Triclinic Cd2Hg2SeTe3 from first principles

This crystal was derived from Cd4SeTe3 (Amm2; itself made from CdTe by substitution) by replacing 50% of the Cd by Mg in an ordered pattern, then replacing Mg by Hg, then rearranging the Cd and Hg atoms into a pattern of space group P1.

Method
The geometry is from r2SCAN (VASP, 450 eV cutoff). Single-point runs followed with the hybrid HSE06 (VASP).

Computing times, on virtual CPUs of a shared Intel Xeon server
Method | k-points | One run
r2SCAN (VASP) | 4×4×4 | not given
r2SCAN (GPAW) | 4×4×4 | 61 min on 8 CPUs
TM (VASP) | 4×4×4 | not given
HSE06 (VASP) | 2×2×2 | not given
revPBE0 (VASP) | 2×2×2 | not given
One run is the wall time to compute the 16-atom cell from scratch, at fixed geometry with those k-points, plus any analysis of its bands, orbitals and charges, which differs between methods.

Spin-orbit coupling is left out of the properties listed below, though the crystal holds Hg and Te.

Structure
The crystal is triclinic (P1). Its primitive cell in extended XYZ format, in Å:
16
Lattice="4.5779 -4.5759 6.4563 -4.5799 4.5814 6.4616 -4.5823 -4.5782 6.4577" pbc="T T T"
Se -4.583 -4.569 11.33
Se -0.003 -4.593 11.297
Cd -4.578 -2.411 9.745
Cd -0.006 -2.405 9.751
Cd -2.282 -4.562 6.44
Cd 0.003 -2.159 3.309
Hg -2.27 -4.568 12.843
Hg -2.315 0.012 6.389
Hg 2.27 -4.555 6.435
Hg 0.004 -6.809 9.705
Te -2.271 -2.273 14.528
Te -2.307 2.307 8.073
Te 0.001 -0.012 11.279
Te -4.592 0.002 11.251
Te -2.297 -6.857 14.542
Te -2.29 -2.287 8.08

Stability
At 0 K, the machine-learned potential PET-OMat-S finds no imaginary vibration at the zone centre. In r2SCAN another ordering, of space group Cm, lies 4 meV/atom lower.

Properties
Property | r2SCAN | HSE06
Band gap (eV) | 0.00 | 0.34
Formation energy (eV/atom) | −0.390 | n/a
Volume per atom (Å³) | 33.87 | n/a

It has no band gap in r2SCAN. revPBE0 typically makes a semiconductor's gap 0.6 eV too wide. The hybrid revPBE0 in the program VASP disagrees on the band gap, giving 1.04 eV. PBEsol in the program Quantum ESPRESSO disagrees on the formation energy, giving −0.261 eV/atom.